Relaxed structures: Ca3PbSe4

In Ca3PbSe4, every Pb atom was replaced by Ge or Sn. Each began in the structure of Ca3PbSe4, and the atoms and the lattice relaxed within its symmetry.

Ca3PbSe4 (Pmmm), relaxed in r2SCAN (our DFT code):
{"group": "Pmmm", "cell": {"a": 4.238, "b": 6.02, "c": 8.514}, "sites": [["Ca", "1g", 0, 0.5, 0.5], ["Ca", "2s", 0.5, 0, 0.2521], ["Pb", "1e", 0, 0.5, 0], ["Se", "1a", 0, 0, 0], ["Se", "1c", 0, 0, 0.5], ["Se", "2t", 0.5, 0.5, 0.26]]}

Ca3PbSe4 (Pmmm), relaxed in PBEsol (our DFT code):
{"group": "Pmmm", "cell": {"a": 4.19, "b": 5.956, "c": 8.419}, "sites": [["Ca", "1g", 0, 0.5, 0.5], ["Ca", "2s", 0.5, 0, 0.252], ["Pb", "1e", 0, 0.5, 0], ["Se", "1a", 0, 0, 0], ["Se", "1c", 0, 0, 0.5], ["Se", "2t", 0.5, 0.5, 0.26]]}

Ca3PbSe4 (Pmmm), relaxed in LDA (VASP):
{"group": "Pmmm", "cell": {"a": 4.141, "b": 5.893, "c": 8.331}, "sites": [["Ca", "1g", 0, 0.5, 0.5], ["Ca", "2s", 0.5, 0, 0.2522], ["Pb", "1e", 0, 0.5, 0], ["Se", "1a", 0, 0, 0], ["Se", "1c", 0, 0, 0.5], ["Se", "2t", 0.5, 0.5, 0.2609]]}

Ca3PbSe4 (Pmmm), relaxed in SCAN (VASP):
{"group": "Pmmm", "cell": {"a": 4.222, "b": 6.005, "c": 8.503}, "sites": [["Ca", "1g", 0, 0.5, 0.5], ["Ca", "2s", 0.5, 0, 0.2515], ["Pb", "1e", 0, 0.5, 0], ["Se", "1a", 0, 0, 0], ["Se", "1c", 0, 0, 0.5], ["Se", "2t", 0.5, 0.5, 0.2597]]}

Ca3GeSe4 (Pmmm), unstable to distortion according to a learned potential, relaxed in PBEsol (our DFT code):
{"group": "Pmmm", "cell": {"a": 4.102, "b": 5.81, "c": 8.232}, "sites": [["Ca", "1g", 0, 0.5, 0.5], ["Ca", "2s", 0.5, 0, 0.2474], ["Ge", "1e", 0, 0.5, 0], ["Se", "1a", 0, 0, 0], ["Se", "1c", 0, 0, 0.5], ["Se", "2t", 0.5, 0.5, 0.2413]]}

Ca3SnSe4 (Pmmm), relaxed in PBEsol (our DFT code):
{"group": "Pmmm", "cell": {"a": 4.168, "b": 5.914, "c": 8.376}, "sites": [["Ca", "1g", 0, 0.5, 0.5], ["Ca", "2s", 0.5, 0, 0.2509], ["Se", "1a", 0, 0, 0], ["Se", "1c", 0, 0, 0.5], ["Se", "2t", 0.5, 0.5, 0.2551], ["Sn", "1e", 0, 0.5, 0]]}

Ca3SnSe4 (Pmmm), relaxed in LDA (VASP):
{"group": "Pmmm", "cell": {"a": 4.119, "b": 5.85, "c": 8.287}, "sites": [["Ca", "1g", 0, 0.5, 0.5], ["Ca", "2s", 0.5, 0, 0.2512], ["Se", "1a", 0, 0, 0], ["Se", "1c", 0, 0, 0.5], ["Se", "2t", 0.5, 0.5, 0.256], ["Sn", "1e", 0, 0.5, 0]]}

Ca3SnSe4 (Pmmm), relaxed in SCAN (VASP):
{"group": "Pmmm", "cell": {"a": 4.211, "b": 5.967, "c": 8.445}, "sites": [["Ca", "1g", 0, 0.5, 0.5], ["Ca", "2s", 0.5, 0, 0.2503], ["Se", "1a", 0, 0, 0], ["Se", "1c", 0, 0, 0.5], ["Se", "2t", 0.5, 0.5, 0.2553], ["Sn", "1e", 0, 0.5, 0]]}
